Pt3Ru3GeSi2 (P-62m)

Pt3Ru3GeSi2 was modelled from Pt3Pd3GeSi2 (P-62m; itself made from Pd2Si by substitution) by replacing Pd by Ru.

How was it computed?
Our DFT code relaxed the cell in r2SCAN, with our DFT code's soft PAW datasets, plane waves to 500 eV, Gaussian smearing of 0.1 eV. That geometry also served for the hybrid HSE03+SOC (our DFT code). A copy was also relaxed with the hybrid HSE06 (our DFT code) and PBEsol (our DFT code).

Computing times, on virtual CPUs of a shared AMD EPYC server
Method | k-points | One run
r2SCAN (our DFT code) | 6×6×9 | 66 s on 1 CPU
r2SCAN (VASP) | 6×6×9 | not given
PBEsol (our DFT code) | 6×6×9 | 43 s on 1 CPU
TASK (VASP) | 6×6×9 | not given
r2SCAN+SOC (our DFT code) | 6×6×9 | 1.8 min on 2 CPUs
HSE03+SOC (our DFT code) | 6×6×9 | 6.2 min on 16 CPUs
HSE06 (our DFT code) | 6×6×9 | 94 s on 8 CPUs
One run is the wall time to compute the 9-atom cell from scratch, at fixed geometry with those k-points, plus any analysis of its bands, orbitals and charges, which differs between methods.

A machine-learned potential finds that this structure, once disturbed, distorts and gains at least 26 meV per atom. HSE06 tends to make a metal's bands too wide and its moments too large, so a GGA is often nearer to measurement. HSE03+SOC tends to make a metal's bands too wide and its moments too large, so a GGA is often nearer to measurement. HSE03 is the screened hybrid HSE with about the range that was first printed for it, which is shorter than HSE06's. The density of states is a broadened average over interpolated bands, and can be 20% or more from the value at the Fermi level itself.

Where are the atoms?
The crystal is hexagonal (P-62m). Its primitive cell in fractional coordinates:
a, b, c = 6.181, 6.181, 3.896 Å; α, β, γ = 90°, 90°, 120°
Si 0.6667 0.3333 0
Si 0.3333 0.6667 0
Ge 0 0 0.5
Ru 0.413 0.413 0.5
Ru 0.587 0 0.5
Ru 0 0.587 0.5
Pt 0.734 0.734 0
Pt 0.266 0 0
Pt 0 0.266 0

What does the calculation predict?
Method | Formation energy (eV/atom) | Volume per atom (Å³) | Density of states at E_F (states/eV per atom) | Highest phonon at Γ (cm⁻¹)
r2SCAN | −0.322 | 14.32 | 0.77 | n/a
HSE06 | −0.430 | 14.14 | 0.54 | n/a
PBEsol | −0.335 | 14.16 | 0.80 | 444
HSE03+SOC | n/a | n/a | 0.62 | n/a

It has no band gap in r2SCAN, and the states at the Fermi level are mainly Ru d. It has none in HSE03+SOC or HSE06 either.

What is known of its stability?
At 0 K, PBEsol finds a vibration that is very soft or unstable.